Relaxed structures: C5H4N2O3Se2

In C5H4N2O3Se2 at 2 GPa, every N atom was replaced by P or As. Each began in the structure of C5H4N2O3Se2, and the atoms and the lattice relaxed at 2 GPa within its symmetry.

C5H4N2O3Se2 (P-1), at 2 GPa, relaxed in r2SCAN+D4 (our DFT code):
{"group": "P-1", "cell": {"a": 5.794, "b": 7.311, "c": 8.82, "alpha": 101.87, "beta": 102.25, "gamma": 104.18}, "sites": [["C", "2i", 0.0077, 0.2675, 0.6378], ["C", "2i", 0.0081, 0.5418, 0.2711], ["C", "2i", 0.1149, 0.6488, 0.7486], ["C", "2i", 0.2389, 0.3393, 0.0777], ["C", "2i", 0.3256, 0.7351, 0.6876], ["H", "2i", 0.1754, 0.1295, 0.4938], ["H", "2i", 0.2901, 0.3907, 0.5534], ["H", "2i", 0.3919, 0.0184, 0.8302], ["H", "2i", 0.4282, 0.0095, 0.3017], ["N", "2i", 0.1745, 0.2625, 0.5578], ["N", "2i", 0.4316, 0.9298, 0.7421], ["O", "2i", 0.1472, 0.8848, 0.3599], ["O", "2i", 0.361, 0.2868, 0.9917], ["O", "2i", 0.401, 0.636, 0.5891], ["Se", "2i", 0.0021, 0.1601, 0.1406], ["Se", "2i", 0.2697, 0.6035, 0.1768]]}

C5H4P2O3Se2 (P-1), at 2 GPa, relaxed in HSE06+D3 (VASP):
{"group": "P-1", "cell": {"a": 6.162, "b": 7.768, "c": 9.497, "alpha": 100.52, "beta": 94.83, "gamma": 104.68}, "sites": [["C", "2i", 0.0211, 0.4726, 0.7618], ["C", "2i", 0.0717, 0.3067, 0.6836], ["C", "2i", 0.1294, 0.6512, 0.7755], ["C", "2i", 0.2322, 0.3488, 0.0687], ["C", "2i", 0.341, 0.7233, 0.7177], ["H", "2i", 0.0879, 0.1484, 0.4495], ["H", "2i", 0.2099, 0.4321, 0.4751], ["H", "2i", 0.344, 0.0463, 0.7919], ["H", "2i", 0.369, 0.0073, 0.2951], ["O", "2i", 0.0174, 0.8367, 0.2815], ["O", "2i", 0.3635, 0.3037, 0.9926], ["O", "2i", 0.4694, 0.6288, 0.6898], ["P", "2i", 0.2545, 0.2946, 0.5409], ["P", "2i", 0.3948, 0.9449, 0.666], ["Se", "2i", 0.0113, 0.8255, 0.8799], ["Se", "2i", 0.2396, 0.5937, 0.1496]]}

C5H4P2O3Se2 (P-1), at 2 GPa, relaxed in rVV10 (our DFT code):
{"group": "P-1", "cell": {"a": 6.02, "b": 7.763, "c": 9.52, "alpha": 100.28, "beta": 97.08, "gamma": 102.94}, "sites": [["C", "2i", 0.0219, 0.4675, 0.7609], ["C", "2i", 0.0742, 0.3, 0.6849], ["C", "2i", 0.1289, 0.6467, 0.7736], ["C", "2i", 0.2429, 0.3494, 0.071], ["C", "2i", 0.3411, 0.7169, 0.7168], ["H", "2i", 0.0777, 0.1346, 0.4491], ["H", "2i", 0.1895, 0.4193, 0.4707], ["H", "2i", 0.3487, 0.0193, 0.2793], ["H", "2i", 0.3669, 0.0455, 0.8123], ["O", "2i", 0.0078, 0.8422, 0.2762], ["O", "2i", 0.3783, 0.3028, 0.9973], ["O", "2i", 0.4652, 0.6165, 0.6774], ["P", "2i", 0.2516, 0.2841, 0.5385], ["P", "2i", 0.4075, 0.9485, 0.6798], ["Se", "2i", 0.0047, 0.8257, 0.877], ["Se", "2i", 0.2438, 0.5989, 0.1506]]}

C5H4P2O3Se2 (P-1), at 2 GPa, relaxed in r2SCAN+D3(BJ) (our DFT code):
{"group": "P-1", "cell": {"a": 6.115, "b": 7.745, "c": 9.39, "alpha": 100.74, "beta": 95.81, "gamma": 104.86}, "sites": [["C", "2i", 0.0239, 0.4699, 0.7617], ["C", "2i", 0.0755, 0.3035, 0.6838], ["C", "2i", 0.1318, 0.6507, 0.7749], ["C", "2i", 0.2323, 0.3503, 0.0676], ["C", "2i", 0.3448, 0.7235, 0.7182], ["H", "2i", 0.0884, 0.1428, 0.446], ["H", "2i", 0.2099, 0.43, 0.4725], ["H", "2i", 0.3456, 0.0492, 0.7895], ["H", "2i", 0.3633, 0.0043, 0.2946], ["O", "2i", 0.0112, 0.8408, 0.2809], ["O", "2i", 0.3625, 0.3055, 0.9908], ["O", "2i", 0.4745, 0.6292, 0.6913], ["P", "2i", 0.2576, 0.2927, 0.5392], ["P", "2i", 0.3971, 0.9449, 0.6638], ["Se", "2i", 0.0119, 0.8264, 0.8784], ["Se", "2i", 0.2398, 0.5979, 0.1509]]}

C5H4P2O3Se2 (P-1), at 2 GPa, relaxed in r2SCAN+D4 (our DFT code):
{"group": "P-1", "cell": {"a": 6.127, "b": 7.749, "c": 9.407, "alpha": 100.71, "beta": 95.6, "gamma": 104.86}, "sites": [["C", "2i", 0.0239, 0.4701, 0.7619], ["C", "2i", 0.0755, 0.304, 0.6841], ["C", "2i", 0.1313, 0.6506, 0.7748], ["C", "2i", 0.2323, 0.3504, 0.0677], ["C", "2i", 0.3443, 0.7232, 0.7183], ["H", "2i", 0.089, 0.1439, 0.4469], ["H", "2i", 0.2105, 0.4307, 0.4731], ["H", "2i", 0.3446, 0.0487, 0.7888], ["H", "2i", 0.3645, 0.0048, 0.295], ["O", "2i", 0.0114, 0.8404, 0.2808], ["O", "2i", 0.3624, 0.3057, 0.9908], ["O", "2i", 0.4741, 0.629, 0.6918], ["P", "2i", 0.2577, 0.2933, 0.5397], ["P", "2i", 0.3967, 0.9443, 0.6636], ["Se", "2i", 0.0111, 0.8261, 0.8779], ["Se", "2i", 0.2394, 0.5978, 0.1506]]}

C5H4As2O3Se2 (P-1), at 2 GPa, relaxed in HSE06+D3 (VASP):
{"group": "P-1", "cell": {"a": 6.942, "b": 8.18, "c": 8.25, "alpha": 94.36, "beta": 106.81, "gamma": 95.49}, "sites": [["As", "2i", 0.2501, 0.6079, 0.2843], ["As", "2i", 0.4727, 0.7037, 0.961], ["C", "2i", 0.0062, 0.2494, 0.4968], ["C", "2i", 0.0077, 0.6783, 0.3371], ["C", "2i", 0.1188, 0.7597, 0.6653], ["C", "2i", 0.2065, 0.0778, 0.3076], ["C", "2i", 0.3121, 0.6895, 0.7177], ["H", "2i", 0.1181, 0.5551, 0.1014], ["H", "2i", 0.2335, 0.4372, 0.3383], ["H", "2i", 0.3348, 0.2991, 0.0878], ["H", "2i", 0.4952, 0.8906, 0.9946], ["O", "2i", 0.1412, 0.3145, 0.7849], ["O", "2i", 0.3214, 0.0012, 0.2571], ["O", "2i", 0.3677, 0.6061, 0.6149], ["Se", "2i", 0.0436, 0.8682, 0.8411], ["Se", "2i", 0.2528, 0.1596, 0.5386]]}

C5H4As2O3Se2 (P-1), at 2 GPa, relaxed in rVV10 (our DFT code):
{"group": "P-1", "cell": {"a": 6.942, "b": 8.04, "c": 8.206, "alpha": 94.45, "beta": 106.41, "gamma": 96.56}, "sites": [["As", "2i", 0.2531, 0.6076, 0.275], ["As", "2i", 0.4809, 0.706, 0.9617], ["C", "2i", 0.0028, 0.6641, 0.3345], ["C", "2i", 0.0051, 0.2529, 0.5005], ["C", "2i", 0.1256, 0.7631, 0.6627], ["C", "2i", 0.2054, 0.0698, 0.3088], ["C", "2i", 0.3192, 0.6942, 0.7127], ["H", "2i", 0.1178, 0.5575, 0.0874], ["H", "2i", 0.2353, 0.4275, 0.3203], ["H", "2i", 0.3212, 0.2881, 0.0864], ["H", "2i", 0.4973, 0.1004, 0.9995], ["O", "2i", 0.1554, 0.3497, 0.786], ["O", "2i", 0.3199, 0.9914, 0.2574], ["O", "2i", 0.3752, 0.6101, 0.6072], ["Se", "2i", 0.0558, 0.8823, 0.8428], ["Se", "2i", 0.2591, 0.1672, 0.543]]}

C5H4As2O3Se2 (P-1), at 2 GPa, relaxed in r2SCAN+D3(BJ) (our DFT code):
{"group": "P-1", "cell": {"a": 6.964, "b": 7.988, "c": 8.168, "alpha": 94.8, "beta": 106.64, "gamma": 96.59}, "sites": [["As", "2i", 0.2529, 0.6065, 0.2798], ["As", "2i", 0.4774, 0.7061, 0.9619], ["C", "2i", 0.0037, 0.2545, 0.4989], ["C", "2i", 0.0078, 0.6671, 0.3341], ["C", "2i", 0.1231, 0.7591, 0.6655], ["C", "2i", 0.2025, 0.0757, 0.3071], ["C", "2i", 0.3151, 0.6895, 0.7163], ["H", "2i", 0.1235, 0.5532, 0.0937], ["H", "2i", 0.241, 0.4297, 0.3282], ["H", "2i", 0.3305, 0.2925, 0.0874], ["H", "2i", 0.4995, 0.102, 0.0001], ["O", "2i", 0.1434, 0.3356, 0.7891], ["O", "2i", 0.3171, 0.9995, 0.2562], ["O", "2i", 0.3677, 0.6029, 0.6113], ["Se", "2i", 0.052, 0.8752, 0.8438], ["Se", "2i", 0.2506, 0.166, 0.5413]]}

C5H4As2O3Se2 (P-1), at 2 GPa, relaxed in r2SCAN+D4 (our DFT code):
{"group": "P-1", "cell": {"a": 6.983, "b": 8.013, "c": 8.166, "alpha": 94.68, "beta": 106.79, "gamma": 96.17}, "sites": [["As", "2i", 0.254, 0.6063, 0.2832], ["As", "2i", 0.4784, 0.706, 0.9622], ["C", "2i", 0.004, 0.254, 0.4983], ["C", "2i", 0.0091, 0.6703, 0.3346], ["C", "2i", 0.1217, 0.7574, 0.6663], ["C", "2i", 0.202, 0.0751, 0.3068], ["C", "2i", 0.3122, 0.6858, 0.7172], ["H", "2i", 0.1276, 0.558, 0.0956], ["H", "2i", 0.2377, 0.4287, 0.3277], ["H", "2i", 0.3326, 0.2964, 0.0903], ["H", "2i", 0.4979, 0.1025, 0.0041], ["O", "2i", 0.1392, 0.3273, 0.7899], ["O", "2i", 0.316, 0.9981, 0.2561], ["O", "2i", 0.362, 0.5959, 0.6132], ["Se", "2i", 0.0508, 0.8729, 0.8446], ["Se", "2i", 0.2495, 0.1634, 0.5413]]}
